Relaxed structures: Hf3Zr2TiN6

In Hf3Zr2TiN6, one N atom in 24 (site 3 of 3) was replaced by B or P. All runs used one cell of 48 atoms, in which the atoms and the lattice relaxed.

B substituting for N (site 3 of 3) in Hf3Zr2TiN6 (P-3m1), 1 in 24, relaxed in r2SCAN:
{"group": "P3m1", "cell": {"a": 6.387, "c": 15.645}, "sites": [["B", "1a", 0, 0, 0.5745], ["Hf", "1a", 0, 0, 0.3413], ["Hf", "1b", "1/3", "2/3", 0.0003], ["Hf", "1c", "2/3", "1/3", 0.6585], ["Hf", "3d", 0.0009, 0.5004, 0.3399], ["Hf", "3d", 0.1664, 0.3329, 0.6594], ["Hf", "3d", 0.3328, 0.1664, 0.0003], ["N", "1a", 0, 0, 0.0811], ["N", "1b", "1/3", "2/3", 0.2585], ["N", "1b", "1/3", "2/3", 0.7445], ["N", "1c", "2/3", "1/3", 0.4198], ["N", "1c", "2/3", "1/3", 0.9193], ["N", "3d", 0.0001, 0.5001, 0.0813], ["N", "3d", 0.1672, 0.3344, 0.9189], ["N", "3d", 0.168, 0.336, 0.4208], ["N", "3d", 0.3334, 0.1667, 0.2594], ["N", "3d", 0.3369, 0.1685, 0.7424], ["N", "3d", 0.5004, 0.0007, 0.5777], ["Ti", "1b", "1/3", "2/3", 0.4993], ["Ti", "3d", 0.3311, 0.1656, 0.4999], ["Zr", "1a", 0, 0, 0.8306], ["Zr", "1c", "2/3", "1/3", 0.1699], ["Zr", "3d", 0.1662, 0.3325, 0.1701], ["Zr", "3d", 0.5008, 0.0017, 0.8309]]}

B substituting for N (site 3 of 3) in Hf3Zr2TiN6 (P-3m1), 1 in 24, relaxed in PBEsol:
{"group": "P3m1", "cell": {"a": 6.349, "c": 15.521}, "sites": [["B", "1a", 0, 0, 0.5739], ["Hf", "1a", 0, 0, 0.3413], ["Hf", "1b", "1/3", "2/3", 0.0003], ["Hf", "1c", "2/3", "1/3", 0.6589], ["Hf", "3d", 0.001, 0.5005, 0.34], ["Hf", "3d", 0.1672, 0.3345, 0.6597], ["Hf", "3d", 0.3329, 0.1664, 0.0004], ["N", "1a", 0, 0, 0.0822], ["N", "1b", "1/3", "2/3", 0.2577], ["N", "1b", "1/3", "2/3", 0.7449], ["N", "1c", "2/3", "1/3", 0.4208], ["N", "1c", "2/3", "1/3", 0.9186], ["N", "3d", 0, 0.5, 0.0823], ["N", "3d", 0.1669, 0.3338, 0.9182], ["N", "3d", 0.1678, 0.3357, 0.4218], ["N", "3d", 0.3331, 0.1666, 0.2584], ["N", "3d", 0.336, 0.168, 0.7428], ["N", "3d", 0.5003, 0.0007, 0.5769], ["Ti", "1b", "1/3", "2/3", 0.4993], ["Ti", "3d", 0.3344, 0.1672, 0.4992], ["Zr", "1a", 0, 0, 0.8304], ["Zr", "1c", "2/3", "1/3", 0.1701], ["Zr", "3d", 0.1664, 0.3327, 0.1701], ["Zr", "3d", 0.5006, 0.0013, 0.8309]]}

P substituting for N (site 3 of 3) in Hf3Zr2TiN6 (P-3m1), 1 in 24, relaxed in r2SCAN:
{"group": "P3m1", "cell": {"a": 6.423, "c": 15.711}, "sites": [["Hf", "1a", 0, 0, 0.3435], ["Hf", "1b", "1/3", "2/3", 0.0006], ["Hf", "1c", "2/3", "1/3", 0.6629], ["Hf", "3d", 0.1721, 0.3442, 0.6643], ["Hf", "3d", 0.3334, 0.1667, 0.0012], ["Hf", "3d", 0.5002, 0.0004, 0.3372], ["N", "1a", 0, 0, 0.0814], ["N", "1b", "1/3", "2/3", 0.2573], ["N", "1b", "1/3", "2/3", 0.7466], ["N", "1c", "2/3", "1/3", 0.4115], ["N", "1c", "2/3", "1/3", 0.9206], ["N", "3d", 0.0001, 0.5, 0.0811], ["N", "3d", 0.1666, 0.3332, 0.9206], ["N", "3d", 0.1718, 0.3435, 0.4182], ["N", "3d", 0.3283, 0.1641, 0.2579], ["N", "3d", 0.3343, 0.1672, 0.7437], ["N", "3d", 0.5005, 0.001, 0.5801], ["P", "1a", 0, 0, 0.5654], ["Ti", "1b", "1/3", "2/3", 0.4962], ["Ti", "3d", 0.3788, 0.1894, 0.4984], ["Zr", "1a", 0, 0, 0.832], ["Zr", "1c", "2/3", "1/3", 0.1693], ["Zr", "3d", 0.1666, 0.3332, 0.1688], ["Zr", "3d", 0.5005, 0.001, 0.8327]]}

P substituting for N (site 3 of 3) in Hf3Zr2TiN6 (P-3m1), 1 in 24, relaxed in PBEsol:
{"group": "P3m1", "cell": {"a": 6.383, "c": 15.582}, "sites": [["Hf", "1a", 0, 0, 0.343], ["Hf", "1b", "1/3", "2/3", 0.0007], ["Hf", "1c", "2/3", "1/3", 0.6625], ["Hf", "3d", 0.1724, 0.3447, 0.6644], ["Hf", "3d", 0.3334, 0.1667, 0.0012], ["Hf", "3d", 0.5002, 0.0003, 0.3374], ["N", "1a", 0, 0, 0.0822], ["N", "1b", "1/3", "2/3", 0.2566], ["N", "1b", "1/3", "2/3", 0.7475], ["N", "1c", "2/3", "1/3", 0.4127], ["N", "1c", "2/3", "1/3", 0.9197], ["N", "3d", 0.0001, 0.5, 0.0821], ["N", "3d", 0.1665, 0.333, 0.9197], ["N", "3d", 0.1711, 0.3422, 0.4198], ["N", "3d", 0.3289, 0.1645, 0.2571], ["N", "3d", 0.3341, 0.167, 0.7443], ["N", "3d", 0.5008, 0.0016, 0.5788], ["P", "1a", 0, 0, 0.5652], ["Ti", "1b", "1/3", "2/3", 0.4969], ["Ti", "3d", 0.3761, 0.1881, 0.4974], ["Zr", "1a", 0, 0, 0.8319], ["Zr", "1c", "2/3", "1/3", 0.1694], ["Zr", "3d", 0.1664, 0.3329, 0.169], ["Zr", "3d", 0.5005, 0.0009, 0.8327]]}
